Relaxed structures: Bi2RuFeO6

A uniaxial stress strained Bi2RuFeO6 along [0001]. Positive strain is tensile. The atoms and the rest of the lattice relaxed, so that the only stress is the imposed one.

Bi2RuFeO6 (R3), spin-polarized, relaxed in r2SCAN (VASP):
{"group": "R3", "cell": {"a": 5.626, "c": 13.711}, "sites": [["Bi", "3a", 0, 0, 0.4972], ["Bi", "3a", 0, 0, 0.9925], ["Fe", "3a", 0, 0, 0.7226], ["O", "9b", 0.0967, 0.3545, 0.2866], ["O", "9b", 0.0994, 0.751, 0.7894], ["Ru", "3a", 0, 0, 0.2136]]}

Bi2RuFeO6 (R3), -1.6% uniaxial strain along [0001], spin-polarized, relaxed in r2SCAN (VASP):
{"group": "R3", "cell": {"a": 5.647, "c": 13.496}, "sites": [["Bi", "3a", 0, 0, 0.4947], ["Bi", "3a", 0, 0, 0.9906], ["Fe", "3a", 0, 0, 0.7229], ["O", "9b", 0.0955, 0.3554, 0.2868], ["O", "9b", 0.0973, 0.7497, 0.7903], ["Ru", "3a", 0, 0, 0.2144]]}

Bi2RuFeO6 (R3), -1.6% uniaxial strain along [0001], spin-polarized, relaxed in PBEsol (VASP) (doubtful):
{"group": "R3", "cell": {"a": 5.639, "c": 13.077}, "sites": [["Bi", "3a", 0, 0, 0.4879], ["Bi", "3a", 0, 0, 0.986], ["Fe", "3a", 0, 0, 0.7243], ["O", "9b", 0.092, 0.3565, 0.2874], ["O", "9b", 0.0935, 0.7436, 0.7917], ["Ru", "3a", 0, 0, 0.2186]]}

Bi2RuFeO6 (R3), -0.8% uniaxial strain along [0001], spin-polarized, relaxed in r2SCAN (VASP):
{"group": "R3", "cell": {"a": 5.636, "c": 13.605}, "sites": [["Bi", "3a", 0, 0, 0.4959], ["Bi", "3a", 0, 0, 0.9916], ["Fe", "3a", 0, 0, 0.7227], ["O", "9b", 0.096, 0.3549, 0.2867], ["O", "9b", 0.0985, 0.7504, 0.7899], ["Ru", "3a", 0, 0, 0.2139]]}

Bi2RuFeO6 (R3), -0.8% uniaxial strain along [0001], spin-polarized, relaxed in PBEsol (VASP) (doubtful):
{"group": "R3", "cell": {"a": 5.629, "c": 13.183}, "sites": [["Bi", "3a", 0, 0, 0.4893], ["Bi", "3a", 0, 0, 0.987], ["Fe", "3a", 0, 0, 0.7242], ["O", "9b", 0.0924, 0.3561, 0.2872], ["O", "9b", 0.0943, 0.7442, 0.7913], ["Ru", "3a", 0, 0, 0.2179]]}

Bi2RuFeO6 (R3), +0.8% uniaxial strain along [0001], spin-polarized, relaxed in r2SCAN (VASP):
{"group": "R3", "cell": {"a": 5.616, "c": 13.825}, "sites": [["Bi", "3a", 0, 0, 0.4984], ["Bi", "3a", 0, 0, 0.9934], ["Fe", "3a", 0, 0, 0.7224], ["O", "9b", 0.0974, 0.3539, 0.2865], ["O", "9b", 0.1006, 0.7518, 0.789], ["Ru", "3a", 0, 0, 0.2131]]}

Bi2RuFeO6 (R3), +0.8% uniaxial strain along [0001], spin-polarized, relaxed in PBEsol (VASP) (doubtful):
{"group": "R3", "cell": {"a": 5.608, "c": 13.396}, "sites": [["Bi", "3a", 0, 0, 0.4921], ["Bi", "3a", 0, 0, 0.9889], ["Fe", "3a", 0, 0, 0.7241], ["O", "9b", 0.0931, 0.355, 0.2868], ["O", "9b", 0.0956, 0.7453, 0.7905], ["Ru", "3a", 0, 0, 0.2167]]}

Bi2RuFeO6 (R3), +1.6% uniaxial strain along [0001], spin-polarized, relaxed in r2SCAN (VASP):
{"group": "R3", "cell": {"a": 5.605, "c": 13.935}, "sites": [["Bi", "3a", 0, 0, 0.0057], ["Bi", "3a", 0, 0, 0.5004], ["Fe", "3a", 0, 0, 0.2777], ["O", "9b", 0.0157, 0.5808, 0.5447], ["O", "9b", 0.0201, 0.4313, 0.047], ["Ru", "3a", 0, 0, 0.7873]]}

Bi2RuFeO6 (R3), +1.6% uniaxial strain along [0001], spin-polarized, relaxed in PBEsol (VASP) (doubtful):
{"group": "R3", "cell": {"a": 5.598, "c": 13.502}, "sites": [["Bi", "3a", 0, 0, 0.4934], ["Bi", "3a", 0, 0, 0.9898], ["Fe", "3a", 0, 0, 0.724], ["O", "9b", 0.0933, 0.3545, 0.2867], ["O", "9b", 0.0962, 0.7458, 0.7902], ["Ru", "3a", 0, 0, 0.2161]]}

Bi2RuFeO6 (R3), +1.6% uniaxial strain along [0001], other dimensions held, spin-polarized, relaxed in r2SCAN (VASP):
{"group": "R3", "cell": {"a": 5.626, "c": 13.935}, "sites": [["Bi", "3a", 0, 0, 0.5002], ["Bi", "3a", 0, 0, 0.9947], ["Fe", "3a", 0, 0, 0.7226], ["O", "9b", 0.098, 0.3535, 0.2861], ["O", "9b", 0.102, 0.7527, 0.7885], ["Ru", "3a", 0, 0, 0.2126]]}

Bi2RuFeO6 (R3), +1.6% uniaxial strain along [0001], other dimensions held, spin-polarized, relaxed in PBEsol (VASP) (doubtful):
{"group": "R3", "cell": {"a": 5.618, "c": 13.502}, "sites": [["Bi", "3a", 0, 0, 0.494], ["Bi", "3a", 0, 0, 0.9901], ["Fe", "3a", 0, 0, 0.7243], ["O", "9b", 0.0929, 0.3541, 0.2864], ["O", "9b", 0.0962, 0.7456, 0.7901], ["Ru", "3a", 0, 0, 0.2159]]}
